Relaxed structures: Hf2Ni3CuGa2

Superlattices of Hf2Ni3CuGa2 and Ti2Ni3CuGa2 were built with (0001) interfaces. Each has n planes of Hf and then n of Ti, and n was varied. Each stands free: its atoms and lattice relaxed, so the two kinds of layer share one in-plane lattice. The two pure crystals are given unstrained, in the same structure.

Hf2Ni3CuGa2 (P3m1), relaxed in PBEsol (GPAW):
{"group": "P3m1", "cell": {"a": 4.073, "c": 7.917}, "sites": [["Cu", "1b", "1/3", "2/3", 0.8301], ["Ga", "1c", "2/3", "1/3", 0.2438], ["Ga", "1c", "2/3", "1/3", 0.726], ["Hf", "1a", 0, 0, 0.9999], ["Hf", "1b", "1/3", "2/3", 0.4879], ["Ni", "1a", 0, 0, 0.3283], ["Ni", "1a", 0, 0, 0.6595], ["Ni", "1b", "1/3", "2/3", 0.1534]]}

HfTiNi3CuGa2 (P3m1), 1 + 1 superlattice, relaxed in PBEsol (GPAW):
{"group": "P3m1", "cell": {"a": 4.036, "c": 7.752}, "sites": [["Cu", "1a", 0, 0, 0.8352], ["Ga", "1c", "2/3", "1/3", 0.2266], ["Ga", "1c", "2/3", "1/3", 0.7427], ["Hf", "1a", 0, 0, 0.4877], ["Ni", "1a", 0, 0, 0.1486], ["Ni", "1b", "1/3", "2/3", 0.3234], ["Ni", "1b", "1/3", "2/3", 0.6637], ["Ti", "1b", "1/3", "2/3", 0.001]]}

HfTiNi3CuGa2 (P3m1), 2 + 2 superlattice, relaxed in r2SCAN (VASP):
{"group": "P3m1", "cell": {"a": 4.04, "c": 15.572}, "sites": [["Cu", "1a", 0, 0, 0.4209], ["Cu", "1a", 0, 0, 0.9082], ["Ga", "1c", "2/3", "1/3", 0.1219], ["Ga", "1c", "2/3", "1/3", 0.3728], ["Ga", "1c", "2/3", "1/3", 0.6227], ["Ga", "1c", "2/3", "1/3", 0.8501], ["Hf", "1a", 0, 0, 0.2471], ["Hf", "1b", "1/3", "2/3", 0.997], ["Ni", "1a", 0, 0, 0.0749], ["Ni", "1a", 0, 0, 0.5784], ["Ni", "1b", "1/3", "2/3", 0.1654], ["Ni", "1b", "1/3", "2/3", 0.3365], ["Ni", "1b", "1/3", "2/3", 0.6634], ["Ni", "1b", "1/3", "2/3", 0.8248], ["Ti", "1a", 0, 0, 0.7401], ["Ti", "1b", "1/3", "2/3", 0.5046]]}

HfTiNi3CuGa2 (P3m1), 2 + 2 superlattice, relaxed in PBEsol (GPAW):
{"group": "P3m1", "cell": {"a": 4.04, "c": 15.478}, "sites": [["Cu", "1a", 0, 0, 0.4216], ["Cu", "1a", 0, 0, 0.9083], ["Ga", "1c", "2/3", "1/3", 0.1221], ["Ga", "1c", "2/3", "1/3", 0.374], ["Ga", "1c", "2/3", "1/3", 0.6223], ["Ga", "1c", "2/3", "1/3", 0.8493], ["Hf", "1a", 0, 0, 0.2475], ["Hf", "1b", "1/3", "2/3", 0.9964], ["Ni", "1a", 0, 0, 0.0749], ["Ni", "1a", 0, 0, 0.5787], ["Ni", "1b", "1/3", "2/3", 0.1657], ["Ni", "1b", "1/3", "2/3", 0.3363], ["Ni", "1b", "1/3", "2/3", 0.6634], ["Ni", "1b", "1/3", "2/3", 0.8241], ["Ti", "1a", 0, 0, 0.74], ["Ti", "1b", "1/3", "2/3", 0.5044]]}

Ti2Ni3CuGa2 (P3m1), relaxed in PBEsol (GPAW):
{"group": "P3m1", "cell": {"a": 4.006, "c": 7.553}, "sites": [["Cu", "1b", "1/3", "2/3", 0.8306], ["Ga", "1c", "2/3", "1/3", 0.2446], ["Ga", "1c", "2/3", "1/3", 0.7212], ["Ni", "1a", 0, 0, 0.3303], ["Ni", "1a", 0, 0, 0.6601], ["Ni", "1b", "1/3", "2/3", 0.1532], ["Ti", "1a", 0, 0, 0.0018], ["Ti", "1b", "1/3", "2/3", 0.4871]]}
